Relaxed structures: LiAlSi

In LiAlSi, every Si atom was replaced by Ge or Sn. Each began in the structure of LiAlSi, and the atoms and the lattice relaxed within its symmetry.

LiAlSi (F-43m), relaxed in LDA (VASP):
{"group": "F-43m", "cell": {"a": 5.854}, "sites": [["Al", "4a", 0, 0, 0], ["Li", "4b", 0, 0, 0.5], ["Si", "4d", 0.25, 0.25, 0.75]]}

LiAlSi (F-43m), relaxed in revTPSS (VASP):
{"group": "F-43m", "cell": {"a": 5.906}, "sites": [["Al", "4a", 0, 0, 0], ["Li", "4b", 0, 0, 0.5], ["Si", "4d", 0.25, 0.25, 0.75]]}

LiAlGe (F-43m), relaxed in r2SCAN (VASP):
{"group": "F-43m", "cell": {"a": 5.961}, "sites": [["Al", "4a", 0, 0, 0], ["Ge", "4d", 0.25, 0.25, 0.75], ["Li", "4b", 0, 0, 0.5]]}

LiAlGe (F-43m), relaxed in LDA (VASP):
{"group": "F-43m", "cell": {"a": 5.896}, "sites": [["Al", "4a", 0, 0, 0], ["Ge", "4d", 0.25, 0.25, 0.75], ["Li", "4b", 0, 0, 0.5]]}

LiAlGe (F-43m), relaxed in revTPSS (VASP):
{"group": "F-43m", "cell": {"a": 5.973}, "sites": [["Al", "4a", 0, 0, 0], ["Ge", "4d", 0.25, 0.25, 0.75], ["Li", "4b", 0, 0, 0.5]]}

LiAlSn (F-43m), relaxed in r2SCAN (VASP):
{"group": "F-43m", "cell": {"a": 6.402}, "sites": [["Al", "4a", 0, 0, 0], ["Li", "4b", 0, 0, 0.5], ["Sn", "4d", 0.25, 0.25, 0.75]]}

LiAlSn (F-43m), relaxed in LDA (VASP):
{"group": "F-43m", "cell": {"a": 6.318}, "sites": [["Al", "4a", 0, 0, 0], ["Li", "4b", 0, 0, 0.5], ["Sn", "4d", 0.25, 0.25, 0.75]]}

LiAlSn (F-43m), relaxed in revTPSS (VASP):
{"group": "F-43m", "cell": {"a": 6.412}, "sites": [["Al", "4a", 0, 0, 0], ["Li", "4b", 0, 0, 0.5], ["Sn", "4d", 0.25, 0.25, 0.75]]}

LiAlGe (F-43m), held on the lattice of LiAlSi, relaxed in r2SCAN (VASP):
{"group": "F-43m", "cell": {"a": 5.91}, "sites": [["Al", "4a", 0, 0, 0], ["Ge", "4d", 0.25, 0.25, 0.75], ["Li", "4b", 0, 0, 0.5]]}

LiAlGe (F-43m), held on the lattice of LiAlSi, relaxed in PBEsol (Quantum ESPRESSO):
{"group": "F-43m", "cell": {"a": 5.894}, "sites": [["Al", "4a", 0, 0, 0], ["Ge", "4d", 0.25, 0.25, 0.75], ["Li", "4b", 0, 0, 0.5]]}

LiAlGe (F-43m), held on the lattice of LiAlSi, relaxed in LDA (VASP):
{"group": "F-43m", "cell": {"a": 5.853}, "sites": [["Al", "4a", 0, 0, 0], ["Ge", "4d", 0.25, 0.25, 0.75], ["Li", "4b", 0, 0, 0.5]]}

LiAlGe (F-43m), held on the lattice of LiAlSi, relaxed in revTPSS (VASP):
{"group": "F-43m", "cell": {"a": 5.905}, "sites": [["Al", "4a", 0, 0, 0], ["Ge", "4d", 0.25, 0.25, 0.75], ["Li", "4b", 0, 0, 0.5]]}
